Relaxed structures: CdO

In CdO, a fraction x of the Cd atoms was replaced by Mg. Every composition used one cell of 8 atoms with 4 of these sites, and the atoms and the lattice relaxed.

MgCd3O4 (P3m1), relaxed in PBEsol (VASP):
{"group": "P3m1", "cell": {"a": 3.508, "c": 11.425}, "sites": [["Cd", "1a", 0, 0, 0.7518], ["Cd", "1c", "2/3", "1/3", 0.0138], ["Cd", "1c", "2/3", "1/3", 0.4906], ["Mg", "1a", 0, 0, 0.2501], ["O", "1a", 0, 0, 0.421], ["O", "1a", 0, 0, 0.9439], ["O", "1c", "2/3", "1/3", 0.207], ["O", "1c", "2/3", "1/3", 0.6825]]}

MgCdO2 (P3m1), relaxed in PBEsol (VASP):
{"group": "P3m1", "cell": {"a": 3.398, "c": 5.613}, "sites": [["Cd", "1b", "1/3", "2/3", 0.9893], ["Mg", "1c", "2/3", "1/3", 0.5002], ["O", "1b", "1/3", "2/3", 0.5974], ["O", "1c", "2/3", "1/3", 0.1524]]}
